Computed properties of Pb2SiGe3 (Cm)

This crystal was built from Sn2SiGe3 (Cm; itself made from Sn by substitution) by replacing Sn by Pb.

PBEsol: plane-wave DFT (GPAW), gave the structure
PET-OMat-S: machine-learned potential, relaxed for itself

Computing times, on virtual CPUs of a shared server
Method | k-points | One run
PBEsol (GPAW) | 10×10×8 | 6.7 min on 8 CPUs
r2SCAN (VASP) | 10×10×8 | not given
PET-OMat-S | n/a | under 1 s on 1 CPU
One run is the wall time to compute the 6-atom cell from scratch, at fixed geometry with those k-points, plus any analysis of its bands, orbitals and charges, which differs between methods.

The density of states is a broadened average over interpolated bands, and can be 20% or more from the value at the Fermi level itself.

The crystal is monoclinic (Cm). Its primitive cell in extended XYZ format, in Å:
6
Lattice="7.0938 -2.1346 -0.0217 7.0938 2.1346 -0.0217 -2.5962 0 5.4971" pbc="T T T"
Si 6.36 0 1.206
Ge 0.149 0 4.996
Ge 2.588 0 4.6
Ge 10.235 0 3.343
Pb 12.874 0 2.661
Pb 9.014 0 0.908

Formation energy (eV/atom): PBEsol gives 0.241, PET-OMat-S gives 0.246
Volume per atom (Å³): PBEsol gives 27.71, PET-OMat-S gives 29.28
Bulk modulus (GPa): PET-OMat-S gives 44
Density of states at E_F (states/eV per atom): PBEsol gives 0.11

It has no band gap in PBEsol.

At 0 K, PET-OMat-S finds no imaginary vibration in a supercell of 48 atoms. In PBEsol it is unstable against its elements.